Relaxed structures: TaNbMo2Al12

Biaxial strain was applied to TaNbMo2Al12 in the (001) plane. Positive strain is tensile. Indices refer to the conventional cell of the ordered crystal (Pmmm). On the tetragonal axes of the simpler crystal in which Nb and Ta aren't told apart, (001) is of the type {001}. The atoms and the rest of the lattice relaxed, so that the only stress is the imposed one.

TaNbMo2Al12 (Pmmm), -3% biaxial strain in the (001) plane, relaxed in r2SCAN (VASP):
{"group": "Pmmm", "cell": {"a": 3.677, "b": 7.43, "c": 8.527}, "sites": [["Al", "1b", 0.5, 0, 0], ["Al", "1f", 0.5, 0.5, 0], ["Al", "2n", 0, 0.2488, 0.5], ["Al", "2q", 0, 0, 0.2466], ["Al", "2r", 0, 0.5, 0.2498], ["Al", "4v", 0.5, 0.2507, 0.2479], ["Mo", "2m", 0, 0.2569, 0], ["Nb", "1d", 0.5, 0, 0.5], ["Ta", "1h", 0.5, 0.5, 0.5]]}

TaNbMo2Al12 (Pmmm), -3% biaxial strain in the (001) plane, relaxed in PBEsol (VASP):
{"group": "Pmmm", "cell": {"a": 3.681, "b": 7.411, "c": 8.527}, "sites": [["Al", "1b", 0.5, 0, 0], ["Al", "1f", 0.5, 0.5, 0], ["Al", "2n", 0, 0.2488, 0.5], ["Al", "2q", 0, 0, 0.2469], ["Al", "2r", 0, 0.5, 0.2492], ["Al", "4v", 0.5, 0.2505, 0.2478], ["Mo", "2m", 0, 0.2541, 0], ["Nb", "1d", 0.5, 0, 0.5], ["Ta", "1h", 0.5, 0.5, 0.5]]}

TaNbMo2Al12 (Pmmm), -1.5% biaxial strain in the (001) plane, relaxed in r2SCAN (VASP):
{"group": "Pmmm", "cell": {"a": 3.734, "b": 7.545, "c": 8.468}, "sites": [["Al", "1b", 0.5, 0, 0], ["Al", "1f", 0.5, 0.5, 0], ["Al", "2n", 0, 0.249, 0.5], ["Al", "2q", 0, 0, 0.2453], ["Al", "2r", 0, 0.5, 0.2497], ["Al", "4v", 0.5, 0.2511, 0.2474], ["Mo", "2m", 0, 0.2595, 0], ["Nb", "1d", 0.5, 0, 0.5], ["Ta", "1h", 0.5, 0.5, 0.5]]}

TaNbMo2Al12 (Pmmm), -1.5% biaxial strain in the (001) plane, relaxed in PBEsol (VASP):
{"group": "Pmmm", "cell": {"a": 3.738, "b": 7.525, "c": 8.47}, "sites": [["Al", "1b", 0.5, 0, 0], ["Al", "1f", 0.5, 0.5, 0], ["Al", "2n", 0, 0.2489, 0.5], ["Al", "2q", 0, 0, 0.2454], ["Al", "2r", 0, 0.5, 0.2494], ["Al", "4v", 0.5, 0.2509, 0.2473], ["Mo", "2m", 0, 0.2591, 0], ["Nb", "1d", 0.5, 0, 0.5], ["Ta", "1h", 0.5, 0.5, 0.5]]}

TaNbMo2Al12 (Pmmm), +1.5% biaxial strain in the (001) plane, relaxed in r2SCAN (VASP):
{"group": "Pmmm", "cell": {"a": 3.848, "b": 7.775, "c": 8.349}, "sites": [["Al", "1b", 0.5, 0, 0], ["Al", "1f", 0.5, 0.5, 0], ["Al", "2n", 0, 0.2492, 0.5], ["Al", "2q", 0, 0, 0.2431], ["Al", "2r", 0, 0.5, 0.2493], ["Al", "4v", 0.5, 0.2515, 0.2463], ["Mo", "2m", 0, 0.2633, 0], ["Nb", "1d", 0.5, 0, 0.5], ["Ta", "1h", 0.5, 0.5, 0.5]]}

TaNbMo2Al12 (Pmmm), +1.5% biaxial strain in the (001) plane, relaxed in PBEsol (VASP):
{"group": "Pmmm", "cell": {"a": 3.852, "b": 7.754, "c": 8.346}, "sites": [["Al", "1b", 0.5, 0, 0], ["Al", "1f", 0.5, 0.5, 0], ["Al", "2n", 0, 0.2491, 0.5], ["Al", "2q", 0, 0, 0.2431], ["Al", "2r", 0, 0.5, 0.2488], ["Al", "4v", 0.5, 0.2513, 0.246], ["Mo", "2m", 0, 0.2621, 0], ["Nb", "1d", 0.5, 0, 0.5], ["Ta", "1h", 0.5, 0.5, 0.5]]}

TaNbMo2Al12 (Pmmm), +3% biaxial strain in the (001) plane, relaxed in r2SCAN (VASP):
{"group": "Pmmm", "cell": {"a": 3.905, "b": 7.89, "c": 8.286}, "sites": [["Al", "1b", 0.5, 0, 0], ["Al", "1f", 0.5, 0.5, 0], ["Al", "2n", 0, 0.2493, 0.5], ["Al", "2q", 0, 0, 0.242], ["Al", "2r", 0, 0.5, 0.2491], ["Al", "4v", 0.5, 0.2516, 0.2457], ["Mo", "2m", 0, 0.2644, 0], ["Nb", "1d", 0.5, 0, 0.5], ["Ta", "1h", 0.5, 0.5, 0.5]]}

TaNbMo2Al12 (Pmmm), +3% biaxial strain in the (001) plane, relaxed in PBEsol (VASP):
{"group": "Pmmm", "cell": {"a": 3.908, "b": 7.869, "c": 8.283}, "sites": [["Al", "1b", 0.5, 0, 0], ["Al", "1f", 0.5, 0.5, 0], ["Al", "2n", 0, 0.2493, 0.5], ["Al", "2q", 0, 0, 0.2423], ["Al", "2r", 0, 0.5, 0.2485], ["Al", "4v", 0.5, 0.2514, 0.2455], ["Mo", "2m", 0, 0.2628, 0], ["Nb", "1d", 0.5, 0, 0.5], ["Ta", "1h", 0.5, 0.5, 0.5]]}

TaNbMo2Al12 (Pmmm), +3% biaxial strain in the (001) plane, other dimensions held, relaxed in r2SCAN (VASP):
{"group": "Pmmm", "cell": {"a": 3.905, "b": 7.89, "c": 8.412}, "sites": [["Al", "1b", 0.5, 0, 0], ["Al", "1f", 0.5, 0.5, 0], ["Al", "2n", 0, 0.2494, 0.5], ["Al", "2q", 0, 0, 0.2424], ["Al", "2r", 0, 0.5, 0.2491], ["Al", "4v", 0.5, 0.2517, 0.2459], ["Mo", "2m", 0, 0.2647, 0], ["Nb", "1d", 0.5, 0, 0.5], ["Ta", "1h", 0.5, 0.5, 0.5]]}

TaNbMo2Al12 (Pmmm), +3% biaxial strain in the (001) plane, other dimensions held, relaxed in PBEsol (VASP):
{"group": "Pmmm", "cell": {"a": 3.908, "b": 7.869, "c": 8.41}, "sites": [["Al", "1b", 0.5, 0, 0], ["Al", "1f", 0.5, 0.5, 0], ["Al", "2n", 0, 0.2493, 0.5], ["Al", "2q", 0, 0, 0.2424], ["Al", "2r", 0, 0.5, 0.2487], ["Al", "4v", 0.5, 0.2516, 0.2457], ["Mo", "2m", 0, 0.2638, 0], ["Nb", "1d", 0.5, 0, 0.5], ["Ta", "1h", 0.5, 0.5, 0.5]]}
